TiRu2Ni (I-4m2)

This crystal was built from WCo2Ni (I-4m2) by replacing W by Ti, then replacing Co by Ru.

Method
r2SCAN: meta-GGA DFT (VASP), gave the structure
PBEsol: plane-wave DFT (VASP), relaxed for itself
SevenNet-0: machine-learned potential, relaxed for itself
GAM: plane-wave DFT (VASP), relaxed for itself

Computing times, on virtual CPUs of a shared Intel Xeon server
Method | k-points | One run
r2SCAN (VASP) | 15×15×15 | not given
r2SCAN (GPAW) | 15×15×15 | 5.3 min on 8 CPUs
PBEsol (VASP) | 15×15×15 | not given
GAM (VASP) | 15×15×15 | not given
RPA@PBEsol (VASP) | n/a | not given
SevenNet-0 | n/a | under 1 s on 1 CPU
PBEsol+DMFT (w2dynamics) | 18×18×18 | not given
One run is the wall time to compute the 4-atom cell from scratch, at fixed geometry with those k-points, plus any analysis of its bands, orbitals and charges, which differs between methods. The RPA's time for a cell covers about twenty starts of its program, on the primitive cell and several k-meshes, which count as one run. DMFT's k-points and times are for primitive cells, which can have fewer atoms, and one run covers its bands and all the iterations of its loop.

The properties listed below are for a state with no moment on Ni. The Fermi velocity is from interpolated bands, which at times puts it 10 to 20% too low. GAM is a nonseparable gradient functional of the Minnesota family, made for molecules, including those with transition metals. The density of states is a broadened average over interpolated bands, and can be 20% or more from the value at the Fermi level itself.

Properties
Formation energy (eV/atom): r2SCAN gives −0.258, PBEsol gives −0.248, SevenNet-0 gives −0.308, GAM gives −0.171
Volume per atom (Å³): r2SCAN gives 13.24, PBEsol gives 12.98, SevenNet-0 gives 13.46, GAM gives 13.47
Bulk modulus (GPa): SevenNet-0 gives 216
Density of states at E_F (states/eV per atom): r2SCAN gives 0.96, PBEsol gives 0.98, GAM gives 1.07
Highest phonon at Γ (cm⁻¹): PBEsol gives 244, SevenNet-0 gives 207
Mean Fermi velocity (10⁵ m/s): r2SCAN gives 3.3, PBEsol gives 3.3, GAM gives 2.9

It has no band gap in r2SCAN. Dynamical mean-field theory (PBEsol+DMFT in w2dynamics; U = 8.5 eV and J = 0.93 eV on Ni d; U = 4.7 eV and J = 0.62 eV on Ru d; U = 3.7 eV and J = 0.57 eV on Ti d) describes the paramagnet at 600 K. Such results depend on U and J. The paramagnet is a Fermi liquid. It has a mass enhancement of 1.2 and no large unscreened d moment.

Stability
At 0 K, PBEsol finds no imaginary vibration at the zone centre. The RPA's numerical error is about 5 meV per atom in a crystal with a clear gap and 15 in one without (40 in a magnetic metal), or at times three times that, so it doesn't resolve smaller differences. Its formation energies count from magnetic elements whose own energies can be 0.1 to 0.2 eV per atom off. In RPA@PBEsol (VASP), at the r2SCAN geometry and so with some strain energy, this crystal's formation energy from the elements is −0.221 eV/atom.

Structure
The crystal is tetragonal (I-4m2). Its primitive cell in extended XYZ format, in Å:
4
Lattice="-1.8793 1.8793 3.7479 1.8793 -1.8793 3.7479 1.8793 1.8793 -3.7479" pbc="T T T"
Ru 0 0 3.748
Ru 1.879 0 1.874
Ni 0 1.879 1.874
Ti 0 0 0